Computed properties of Ba2Ru4As3P (Amm2)

This crystal was built from CsRu2As2 (I4/mmm) by replacing 25% of the As by P in an ordered pattern, then replacing Cs by Ba.

Method
r2SCAN: meta-GGA DFT (our DFT code), gave the structure
HSE06: hybrid DFT (our DFT code), relaxed for itself
PBEsol: plane-wave DFT (our DFT code), relaxed for itself

Computing times, on virtual CPUs of a shared AMD EPYC server
Method | k-points | One run
r2SCAN (our DFT code) | 6×6×6 | 2.7 min on 1 CPU
PBEsol (our DFT code) | 6×6×6 | 81 s on 1 CPU
LAK (VASP) | 6×6×6 | not given
HSE06 (our DFT code) | 6×6×6 | 4.1 min on 8 CPUs
One run is the wall time to compute the 10-atom cell from scratch, at fixed geometry with those k-points, plus any analysis of its bands, orbitals and charges, which differs between methods.

The formation energy's elemental references include orthorhombic P. HSE06 tends to make a metal's bands too wide and its moments too large, so a GGA is often nearer to measurement. The density of states is a broadened average over interpolated bands, and can be 20% or more from the value at the Fermi level itself.

Structure
The crystal is orthorhombic (Amm2). Its primitive cell in JSON:
{"lattice_angstrom": [[-4.1305, 4.1305, 0.0], [-4.1305, -4.1305, 0.0], [2.0653, 2.0653, 6.1858]], "species": ["P", "As", "As", "As", "Ru", "Ru", "Ru", "Ru", "Ba", "Ba"], "fractional": [[0.0, 0.3388, 0.6776], [0.5, 0.8507, 0.7015], [0.5, 0.1512, 0.3024], [0.0, 0.65, 0.3], [0.7539, 0.4992, 0.5054], [0.2461, 0.0062, 0.5054], [0.7539, 0.0062, 0.5054], [0.2461, 0.4992, 0.5054], [0.0, 0.9985, 0.997], [0.5, 0.5, 0.9999]]}

Properties
Property | r2SCAN | HSE06 | PBEsol
Formation energy (eV/atom) | −0.887 | −0.928 | −0.771
Volume per atom (Å³) | 21.11 | 20.78 | 20.34
Bulk modulus (GPa) | 87 | n/a | 89
Density of states at E_F (states/eV per atom) | 0.35 | 0.25 | 0.35
Shear modulus (GPa) | 44 | n/a | 48

It has no band gap in r2SCAN, and the states at the Fermi level are mainly Ru d. It has none in HSE06 either.

Stability
At 0 K, PBEsol finds no imaginary vibration at the zone centre.